Relaxed structures: Cs4CrTe4

In Cs4CrTe4, every Te atom was replaced by S or Se. Each began in the structure of Cs4CrTe4, and the atoms and the lattice relaxed within its symmetry.

Cs4CrTe4 (I-42m), spin-polarized, relaxed in LDA (GPAW):
{"group": "I-42m", "cell": {"a": 7.31, "c": 14.662}, "sites": [["Cr", "2a", 0, 0, 0], ["Cs", "8i", 0.1941, 0.1941, 0.6435], ["Te", "8i", 0.1944, 0.1944, 0.9005]]}

Cs4CrSe4 (I-42m), spin-polarized, relaxed in LDA (GPAW):
{"group": "I-42m", "cell": {"a": 6.914, "c": 13.791}, "sites": [["Cr", "2a", 0, 0, 0], ["Cs", "8i", 0.1928, 0.1928, 0.6445], ["Se", "8i", 0.1892, 0.1892, 0.9024]]}

Cs4CrSe4 (I-42m), held on the lattice of Cs4CrTe4, spin-polarized, relaxed in PBEsol (VASP):
{"group": "I-42m", "cell": {"a": 7.492, "c": 14.917}, "sites": [["Cr", "2a", 0, 0, 0], ["Cs", "8i", 0.2087, 0.2087, 0.6365], ["Se", "8i", 0.177, 0.177, 0.907]]}
